Relaxed structures: TaNb2P3

In TaNb2P3, one Nb atom in 8 was replaced by V, Mn or Hf. All runs used one cell of 24 atoms, in which the atoms and the lattice relaxed.

V substituting for Nb in TaNb2P3 (P-6m2), 1 in 8, relaxed in PBE:
{"group": "P3m1", "cell": {"a": 6.63, "c": 9.969}, "sites": [["Nb", "1b", "1/3", "2/3", 0.1668], ["Nb", "3d", 0.3333, 0.1667, 0.8333], ["Nb", "3d", 0.3339, 0.167, 0.1651], ["P", "1a", 0, 0, 0.3334], ["P", "1a", 0, 0, 0.6675], ["P", "1a", 0, 0, 0.9992], ["P", "3d", 0.0068, 0.5034, 0.6702], ["P", "3d", 0.0072, 0.5036, 0.9964], ["P", "3d", 0.5004, 0.0009, 0.3334], ["Ta", "1b", "1/3", "2/3", 0.4999], ["Ta", "3d", 0.334, 0.167, 0.5017], ["V", "1b", "1/3", "2/3", 0.833]]}

Mn substituting for Nb in TaNb2P3 (P-6m2), 1 in 8, spin-polarized, relaxed in PBE:
{"group": "P3m1", "cell": {"a": 6.637, "c": 9.922}, "sites": [["Mn", "1b", "1/3", "2/3", 0.833], ["Nb", "1b", "1/3", "2/3", 0.1656], ["Nb", "3d", 0.334, 0.167, 0.1644], ["Nb", "3d", 0.3349, 0.1674, 0.8334], ["P", "1a", 0, 0, 0.3333], ["P", "1a", 0, 0, 0.6687], ["P", "1a", 0, 0, 0.9981], ["P", "3d", 0.0059, 0.5029, 0.6695], ["P", "3d", 0.0063, 0.5031, 0.9972], ["P", "3d", 0.5004, 0.0009, 0.3333], ["Ta", "1b", "1/3", "2/3", 0.5008], ["Ta", "3d", 0.3337, 0.1669, 0.5023]]}

Hf substituting for Nb in TaNb2P3 (P-6m2), 1 in 8, relaxed in PBE:
{"group": "P3m1", "cell": {"a": 6.679, "c": 10.051}, "sites": [["Hf", "1b", "1/3", "2/3", 0.8333], ["Nb", "1b", "1/3", "2/3", 0.1669], ["Nb", "3d", 0.333, 0.1665, 0.8331], ["Nb", "3d", 0.3337, 0.1668, 0.1678], ["P", "1a", 0, 0, 0.3334], ["P", "1a", 0, 0, 0.6668], ["P", "1a", 0, 0, 0.9996], ["P", "3d", 0.5002, 0.0004, 0.3334], ["P", "3d", 0.5017, 0.0033, 0.6631], ["P", "3d", 0.5018, 0.0036, 0.0037], ["Ta", "1b", "1/3", "2/3", 0.5], ["Ta", "3d", 0.3336, 0.1668, 0.499]]}
